Relaxed structures: UFe6Ge6

The amount of Si in UFe6Ge6 was varied, by putting it in place of one Ge atom (site 3 of 3) in cells of 39 and 13 atoms. In each cell the atoms and the lattice relaxed.

UFe6Ge6 (P6/mmm), spin-polarized, relaxed in HSE12s (doubtful):
{"group": "P6/mmm", "cell": {"a": 5.215, "c": 8.544}, "sites": [["Fe", "6i", 0, 0.5, 0.2506], ["Ge", "2c", "1/3", "2/3", 0], ["Ge", "2d", "1/3", "2/3", 0.5], ["Ge", "2e", 0, 0, 0.3495], ["U", "1a", 0, 0, 0]]}

Si substituting for Ge (site 3 of 3) in UFe6Ge6 (P6/mmm), 5.56% Si, spin-polarized, relaxed in PBEsol:
{"group": "P6mm", "cell": {"a": 8.659, "c": 8.004}, "sites": [["Fe", "3c", 0, 0.5, 0.2505], ["Fe", "3c", 0, 0.5, 0.7488], ["Fe", "6e", 0.1643, 0.3285, 0.7487], ["Fe", "6e", 0.1667, 0.3333, 0.2502], ["Ge", "1a", 0, 0, 0.3528], ["Ge", "2b", "1/3", "2/3", 0.3466], ["Ge", "2b", "1/3", "2/3", 0.6538], ["Ge", "6d", 0, 0.3327, 0.4999], ["Ge", "6d", 0, 0.3337, 0.9994], ["Si", "1a", 0, 0, 0.6579], ["U", "1a", 0, 0, 0.0025], ["U", "2b", "1/3", "2/3", 0.9997]]}

Si substituting for Ge (site 3 of 3) in UFe6Ge6 (P6/mmm), 5.56% Si, spin-polarized, relaxed in r2SCAN (doubtful):
{"group": "P6mm", "cell": {"a": 8.881, "c": 8.206}, "sites": [["Fe", "3c", 0, 0.5, 0.2512], ["Fe", "3c", 0, 0.5, 0.7489], ["Fe", "6e", 0.1649, 0.3298, 0.7485], ["Fe", "6e", 0.1667, 0.3335, 0.2505], ["Ge", "1a", 0, 0, 0.3523], ["Ge", "2b", "1/3", "2/3", 0.3476], ["Ge", "2b", "1/3", "2/3", 0.6526], ["Ge", "6d", 0, 0.3322, 0.5], ["Ge", "6d", 0, 0.3335, 0.9997], ["Si", "1a", 0, 0, 0.6554], ["U", "1a", 0, 0, 0.001], ["U", "2b", "1/3", "2/3", 0.9997]]}

Si substituting for Ge (site 3 of 3) in UFe6Ge6 (P6/mmm), 16.7% Si, spin-polarized, relaxed in PBEsol:
{"group": "P6mm", "cell": {"a": 4.983, "c": 7.985}, "sites": [["Fe", "3c", 0, 0.5, 0.2499], ["Fe", "3c", 0, 0.5, 0.7472], ["Ge", "1a", 0, 0, 0.3529], ["Ge", "2b", "1/3", "2/3", 0.4996], ["Ge", "2b", "1/3", "2/3", 0.9982], ["Si", "1a", 0, 0, 0.6584], ["U", "1a", 0, 0, 0.0017]]}

Si substituting for Ge (site 3 of 3) in UFe6Ge6 (P6/mmm), 16.7% Si, spin-polarized, relaxed in r2SCAN (doubtful):
{"group": "P6mm", "cell": {"a": 5.106, "c": 8.182}, "sites": [["Fe", "3c", 0, 0.5, 0.2507], ["Fe", "3c", 0, 0.5, 0.7475], ["Ge", "1a", 0, 0, 0.3519], ["Ge", "2b", "1/3", "2/3", 0.4997], ["Ge", "2b", "1/3", "2/3", 0.9995], ["Si", "1a", 0, 0, 0.6551], ["U", "1a", 0, 0, 0.9999]]}

Si substituting for Ge (site 3 of 3) in UFe6Ge6 (P6/mmm), 16.7% Si, spin-polarized, relaxed in HSE06 (doubtful):
{"group": "P6mm", "cell": {"a": 5.155, "c": 8.303}, "sites": [["Fe", "3c", 0, 0.5, 0.2495], ["Fe", "3c", 0, 0.5, 0.7487], ["Ge", "1a", 0, 0, 0.353], ["Ge", "2b", "1/3", "2/3", 0.5006], ["Ge", "2b", "1/3", "2/3", 0.999], ["Si", "1a", 0, 0, 0.654], ["U", "1a", 0, 0, 0.9994]]}

Si substituting for Ge (site 3 of 3) in UFe6Ge6 (P6/mmm), 16.7% Si, spin-polarized, relaxed in HSE12s (doubtful):
{"group": "P6mm", "cell": {"a": 5.218, "c": 8.399}, "sites": [["Fe", "3c", 0, 0.5, 0.2486], ["Fe", "3c", 0, 0.5, 0.7493], ["Ge", "1a", 0, 0, 0.3541], ["Ge", "2b", "1/3", "2/3", 0.5001], ["Ge", "2b", "1/3", "2/3", 0.9996], ["Si", "1a", 0, 0, 0.653], ["U", "1a", 0, 0, 0.9996]]}
